Relaxed structures: Mg6RhPt5

A uniaxial stress strained Mg6RhPt5 along [010]. Positive strain is tensile. Indices refer to the conventional cell of the ordered crystal (Cmmm). On the cubic axes of the simpler crystal in which Rh and Pt aren't told apart, [010] is of the type <110>. The atoms and the rest of the lattice relaxed, so that the only stress is the imposed one.

Mg6RhPt5 (Cmmm), relaxed in PBEsol (VASP):
{"group": "Cmmm", "cell": {"a": 4.247, "b": 12.728, "c": 6.744}, "sites": [["Mg", "4k", 0, 0, 0.246], ["Mg", "8n", 0, 0.3343, 0.2474], ["Pt", "2c", 0, 0.5, 0.5], ["Pt", "4i", 0, 0.1669, 0], ["Pt", "4j", 0, 0.1672, 0.5], ["Rh", "2b", 0, 0.5, 0]]}

Mg6RhPt5 (Cmmm), relaxed in BEEF-vdW (VASP):
{"group": "Cmmm", "cell": {"a": 4.381, "b": 13.14, "c": 6.68}, "sites": [["Mg", "4k", 0, 0, 0.2461], ["Mg", "8n", 0, 0.3343, 0.2471], ["Pt", "2c", 0, 0.5, 0.5], ["Pt", "4i", 0, 0.1667, 0], ["Pt", "4j", 0, 0.1673, 0.5], ["Rh", "2b", 0, 0.5, 0]]}

Mg6RhPt5 (Cmmm), -1.5% uniaxial strain along [010], relaxed in r2SCAN (VASP):
{"group": "Cmmm", "cell": {"a": 4.303, "b": 12.79, "c": 6.628}, "sites": [["Mg", "4k", 0, 0, 0.246], ["Mg", "8n", 0, 0.3341, 0.2472], ["Pt", "2c", 0, 0.5, 0.5], ["Pt", "4i", 0, 0.1668, 0], ["Pt", "4j", 0, 0.1672, 0.5], ["Rh", "2b", 0, 0.5, 0]]}

Mg6RhPt5 (Cmmm), -1.5% uniaxial strain along [010], relaxed in PBEsol (VASP):
{"group": "Cmmm", "cell": {"a": 4.209, "b": 12.537, "c": 6.908}, "sites": [["Mg", "4k", 0, 0, 0.2463], ["Mg", "8n", 0, 0.3345, 0.2475], ["Pt", "2c", 0, 0.5, 0.5], ["Pt", "4i", 0, 0.1668, 0], ["Pt", "4j", 0, 0.1672, 0.5], ["Rh", "2b", 0, 0.5, 0]]}

Mg6RhPt5 (Cmmm), -1.5% uniaxial strain along [010], relaxed in BEEF-vdW (VASP):
{"group": "Cmmm", "cell": {"a": 4.355, "b": 12.943, "c": 6.812}, "sites": [["Mg", "4k", 0, 0, 0.2461], ["Mg", "8n", 0, 0.3344, 0.2471], ["Pt", "2c", 0, 0.5, 0.5], ["Pt", "4i", 0, 0.1667, 0], ["Pt", "4j", 0, 0.1673, 0.5], ["Rh", "2b", 0, 0.5, 0]]}

Mg6RhPt5 (Cmmm), -3% uniaxial strain along [010], relaxed in r2SCAN (VASP):
{"group": "Cmmm", "cell": {"a": 4.276, "b": 12.596, "c": 6.775}, "sites": [["Mg", "4k", 0, 0, 0.2462], ["Mg", "8n", 0, 0.3343, 0.2472], ["Pt", "2c", 0, 0.5, 0.5], ["Pt", "4i", 0, 0.1667, 0], ["Pt", "4j", 0, 0.1672, 0.5], ["Rh", "2b", 0, 0.5, 0]]}

Mg6RhPt5 (Cmmm), -3% uniaxial strain along [010], relaxed in PBEsol (VASP):
{"group": "Cmmm", "cell": {"a": 4.202, "b": 12.346, "c": 7.007}, "sites": [["Mg", "4k", 0, 0, 0.2467], ["Mg", "8n", 0, 0.3345, 0.2476], ["Pt", "2c", 0, 0.5, 0.5], ["Pt", "4i", 0, 0.1668, 0], ["Pt", "4j", 0, 0.1673, 0.5], ["Rh", "2b", 0, 0.5, 0]]}

Mg6RhPt5 (Cmmm), -3% uniaxial strain along [010], relaxed in BEEF-vdW (VASP):
{"group": "Cmmm", "cell": {"a": 4.337, "b": 12.746, "c": 6.93}, "sites": [["Mg", "4k", 0, 0, 0.2463], ["Mg", "8n", 0, 0.3345, 0.2471], ["Pt", "2c", 0, 0.5, 0.5], ["Pt", "4i", 0, 0.1667, 0], ["Pt", "4j", 0, 0.1674, 0.5], ["Rh", "2b", 0, 0.5, 0]]}

Mg6RhPt5 (Cmmm), -4.5% uniaxial strain along [010], relaxed in r2SCAN (VASP):
{"group": "Cmmm", "cell": {"a": 4.248, "b": 12.401, "c": 6.923}, "sites": [["Mg", "4k", 0, 0, 0.2465], ["Mg", "8n", 0, 0.3345, 0.2474], ["Pt", "2c", 0, 0.5, 0.5], ["Pt", "4i", 0, 0.1668, 0], ["Pt", "4j", 0, 0.1673, 0.5], ["Rh", "2b", 0, 0.5, 0]]}

Mg6RhPt5 (Cmmm), -4.5% uniaxial strain along [010], relaxed in PBEsol (VASP):
{"group": "Cmmm", "cell": {"a": 4.214, "b": 12.155, "c": 7.075}, "sites": [["Mg", "4k", 0, 0, 0.247], ["Mg", "8n", 0, 0.3345, 0.2477], ["Pt", "2c", 0, 0.5, 0.5], ["Pt", "4i", 0, 0.1668, 0], ["Pt", "4j", 0, 0.1673, 0.5], ["Rh", "2b", 0, 0.5, 0]]}

Mg6RhPt5 (Cmmm), -4.5% uniaxial strain along [010], relaxed in BEEF-vdW (VASP):
{"group": "Cmmm", "cell": {"a": 4.323, "b": 12.549, "c": 7.046}, "sites": [["Mg", "4k", 0, 0, 0.2465], ["Mg", "8n", 0, 0.3346, 0.2472], ["Pt", "2c", 0, 0.5, 0.5], ["Pt", "4i", 0, 0.1667, 0], ["Pt", "4j", 0, 0.1674, 0.5], ["Rh", "2b", 0, 0.5, 0]]}

Mg6RhPt5 (Cmmm), -4.5% uniaxial strain along [010], other dimensions held, relaxed in r2SCAN (VASP):
{"group": "Cmmm", "cell": {"a": 4.324, "b": 12.401, "c": 6.505}, "sites": [["Mg", "4k", 0, 0, 0.2463], ["Mg", "8n", 0, 0.3343, 0.247], ["Pt", "2c", 0, 0.5, 0.5], ["Pt", "4i", 0, 0.1668, 0], ["Pt", "4j", 0, 0.1672, 0.5], ["Rh", "2b", 0, 0.5, 0]]}

Mg6RhPt5 (Cmmm), -4.5% uniaxial strain along [010], other dimensions held, relaxed in PBEsol (VASP):
{"group": "Cmmm", "cell": {"a": 4.247, "b": 12.155, "c": 6.744}, "sites": [["Mg", "4k", 0, 0, 0.2465], ["Mg", "8n", 0, 0.3345, 0.2473], ["Pt", "2c", 0, 0.5, 0.5], ["Pt", "4i", 0, 0.1669, 0], ["Pt", "4j", 0, 0.1672, 0.5], ["Rh", "2b", 0, 0.5, 0]]}

Mg6RhPt5 (Cmmm), -4.5% uniaxial strain along [010], other dimensions held, relaxed in BEEF-vdW (VASP):
{"group": "Cmmm", "cell": {"a": 4.381, "b": 12.549, "c": 6.68}, "sites": [["Mg", "4k", 0, 0, 0.2462], ["Mg", "8n", 0, 0.3345, 0.2468], ["Pt", "2c", 0, 0.5, 0.5], ["Pt", "4i", 0, 0.1668, 0], ["Pt", "4j", 0, 0.1673, 0.5], ["Rh", "2b", 0, 0.5, 0]]}
